Relaxed structures: CaMgAl4

In CaMgAl4, every Ca atom was replaced by Li, Sr, Y or La. Each began in the structure of CaMgAl4, and the atoms and the lattice relaxed within its symmetry.

CaMgAl4 (F-43m), relaxed in LDA (GPAW):
{"group": "F-43m", "cell": {"a": 7.734}, "sites": [["Al", "16e", 0.125, 0.125, 0.625], ["Ca", "4a", 0, 0, 0], ["Mg", "4c", 0.25, 0.25, 0.25]]}

CaMgAl4 (F-43m), relaxed in OFR2 (VASP):
{"group": "F-43m", "cell": {"a": 7.781}, "sites": [["Al", "16e", 0.1249, 0.1249, 0.6249], ["Ca", "4a", 0, 0, 0], ["Mg", "4c", 0.25, 0.25, 0.25]]}

CaMgAl4 (F-43m), relaxed in HSE12s (VASP):
{"group": "F-43m", "cell": {"a": 7.851}, "sites": [["Al", "16e", 0.125, 0.125, 0.625], ["Ca", "4a", 0, 0, 0], ["Mg", "4c", 0.25, 0.25, 0.25]]}

CaMgAl4 (F-43m), relaxed in HSE06 (VASP):
{"group": "F-43m", "cell": {"a": 7.848}, "sites": [["Al", "16e", 0.125, 0.125, 0.625], ["Ca", "4a", 0, 0, 0], ["Mg", "4c", 0.25, 0.25, 0.25]]}

LiMgAl4 (F-43m), relaxed in LDA (GPAW):
{"group": "F-43m", "cell": {"a": 7.548}, "sites": [["Al", "16e", 0.1252, 0.1252, 0.6252], ["Li", "4a", 0, 0, 0], ["Mg", "4c", 0.25, 0.25, 0.25]]}

LiMgAl4 (F-43m), relaxed in r2SCAN (VASP):
{"group": "F-43m", "cell": {"a": 7.601}, "sites": [["Al", "16e", 0.1252, 0.1252, 0.6252], ["Li", "4a", 0, 0, 0], ["Mg", "4c", 0.25, 0.25, 0.25]]}

LiMgAl4 (F-43m), relaxed in OFR2 (VASP):
{"group": "F-43m", "cell": {"a": 7.589}, "sites": [["Al", "16e", 0.1252, 0.1252, 0.6252], ["Li", "4a", 0, 0, 0], ["Mg", "4c", 0.25, 0.25, 0.25]]}

LiMgAl4 (F-43m), relaxed in HSE12s (VASP):
{"group": "F-43m", "cell": {"a": 7.621}, "sites": [["Al", "16e", 0.1253, 0.1253, 0.6253], ["Li", "4a", 0, 0, 0], ["Mg", "4c", 0.25, 0.25, 0.25]]}

LiMgAl4 (F-43m), relaxed in HSE06 (VASP):
{"group": "F-43m", "cell": {"a": 7.623}, "sites": [["Al", "16e", 0.1253, 0.1253, 0.6253], ["Li", "4a", 0, 0, 0], ["Mg", "4c", 0.25, 0.25, 0.25]]}

SrMgAl4 (F-43m), relaxed in LDA (GPAW):
{"group": "F-43m", "cell": {"a": 7.892}, "sites": [["Al", "16e", 0.1249, 0.1249, 0.6249], ["Mg", "4c", 0.25, 0.25, 0.25], ["Sr", "4a", 0, 0, 0]]}

SrMgAl4 (F-43m), relaxed in r2SCAN (VASP):
{"group": "F-43m", "cell": {"a": 7.983}, "sites": [["Al", "16e", 0.1248, 0.1248, 0.6248], ["Mg", "4c", 0.25, 0.25, 0.25], ["Sr", "4a", 0, 0, 0]]}

SrMgAl4 (F-43m), relaxed in OFR2 (VASP):
{"group": "F-43m", "cell": {"a": 7.949}, "sites": [["Al", "16e", 0.1248, 0.1248, 0.6248], ["Mg", "4c", 0.25, 0.25, 0.25], ["Sr", "4a", 0, 0, 0]]}

SrMgAl4 (F-43m), relaxed in HSE12s (VASP):
{"group": "F-43m", "cell": {"a": 8.004}, "sites": [["Al", "16e", 0.1251, 0.1251, 0.6251], ["Mg", "4c", 0.25, 0.25, 0.25], ["Sr", "4a", 0, 0, 0]]}

SrMgAl4 (F-43m), relaxed in HSE06 (VASP):
{"group": "F-43m", "cell": {"a": 8.004}, "sites": [["Al", "16e", 0.1251, 0.1251, 0.6251], ["Mg", "4c", 0.25, 0.25, 0.25], ["Sr", "4a", 0, 0, 0]]}

YMgAl4 (F-43m), relaxed in LDA (GPAW):
{"group": "F-43m", "cell": {"a": 7.667}, "sites": [["Al", "16e", 0.1251, 0.1251, 0.6251], ["Mg", "4c", 0.25, 0.25, 0.25], ["Y", "4a", 0, 0, 0]]}

YMgAl4 (F-43m), relaxed in OFR2 (VASP):
{"group": "F-43m", "cell": {"a": 7.715}, "sites": [["Al", "16e", 0.125, 0.125, 0.625], ["Mg", "4c", 0.25, 0.25, 0.25], ["Y", "4a", 0, 0, 0]]}

YMgAl4 (F-43m), relaxed in HSE12s (VASP):
{"group": "F-43m", "cell": {"a": 7.769}, "sites": [["Al", "16e", 0.125, 0.125, 0.625], ["Mg", "4c", 0.25, 0.25, 0.25], ["Y", "4a", 0, 0, 0]]}

YMgAl4 (F-43m), relaxed in HSE06 (VASP):
{"group": "F-43m", "cell": {"a": 7.769}, "sites": [["Al", "16e", 0.125, 0.125, 0.625], ["Mg", "4c", 0.25, 0.25, 0.25], ["Y", "4a", 0, 0, 0]]}

LaMgAl4 (F-43m), relaxed in LDA (GPAW):
{"group": "F-43m", "cell": {"a": 7.834}, "sites": [["Al", "16e", 0.1253, 0.1253, 0.6253], ["La", "4a", 0, 0, 0], ["Mg", "4c", 0.25, 0.25, 0.25]]}

LaMgAl4 (F-43m), relaxed in r2SCAN (VASP):
{"group": "F-43m", "cell": {"a": 7.925}, "sites": [["Al", "16e", 0.1253, 0.1253, 0.6253], ["La", "4a", 0, 0, 0], ["Mg", "4c", 0.25, 0.25, 0.25]]}

LaMgAl4 (F-43m), relaxed in OFR2 (VASP):
{"group": "F-43m", "cell": {"a": 7.884}, "sites": [["Al", "16e", 0.1253, 0.1253, 0.6253], ["La", "4a", 0, 0, 0], ["Mg", "4c", 0.25, 0.25, 0.25]]}

LaMgAl4 (F-43m), relaxed in HSE12s (VASP):
{"group": "F-43m", "cell": {"a": 7.949}, "sites": [["Al", "16e", 0.1251, 0.1251, 0.6251], ["La", "4a", 0, 0, 0], ["Mg", "4c", 0.25, 0.25, 0.25]]}

LaMgAl4 (F-43m), relaxed in HSE06 (VASP):
{"group": "F-43m", "cell": {"a": 7.945}, "sites": [["Al", "16e", 0.1252, 0.1252, 0.6252], ["La", "4a", 0, 0, 0], ["Mg", "4c", 0.25, 0.25, 0.25]]}

YMgAl4 (F-43m), held on the lattice of CaMgAl4, relaxed in PBEsol (VASP):
{"group": "F-43m", "cell": {"a": 7.807}, "sites": [["Al", "16e", 0.125, 0.125, 0.625], ["Mg", "4c", 0.25, 0.25, 0.25], ["Y", "4a", 0, 0, 0]]}

YMgAl4 (F-43m), held on the lattice of CaMgAl4, relaxed in LDA (GPAW):
{"group": "F-43m", "cell": {"a": 7.734}, "sites": [["Al", "16e", 0.125, 0.125, 0.625], ["Mg", "4c", 0.25, 0.25, 0.25], ["Y", "4a", 0, 0, 0]]}

YMgAl4 (F-43m), held on the lattice of CaMgAl4, relaxed in r2SCAN (VASP):
{"group": "F-43m", "cell": {"a": 7.815}, "sites": [["Al", "16e", 0.125, 0.125, 0.625], ["Mg", "4c", 0.25, 0.25, 0.25], ["Y", "4a", 0, 0, 0]]}

YMgAl4 (F-43m), held on the lattice of CaMgAl4, relaxed in OFR2 (VASP):
{"group": "F-43m", "cell": {"a": 7.782}, "sites": [["Al", "16e", 0.125, 0.125, 0.625], ["Mg", "4c", 0.25, 0.25, 0.25], ["Y", "4a", 0, 0, 0]]}

YMgAl4 (F-43m), held on the lattice of CaMgAl4, relaxed in HSE12s (VASP):
{"group": "F-43m", "cell": {"a": 7.851}, "sites": [["Al", "16e", 0.125, 0.125, 0.625], ["Mg", "4c", 0.25, 0.25, 0.25], ["Y", "4a", 0, 0, 0]]}

YMgAl4 (F-43m), held on the lattice of CaMgAl4, relaxed in HSE06 (VASP):
{"group": "F-43m", "cell": {"a": 7.848}, "sites": [["Al", "16e", 0.125, 0.125, 0.625], ["Mg", "4c", 0.25, 0.25, 0.25], ["Y", "4a", 0, 0, 0]]}
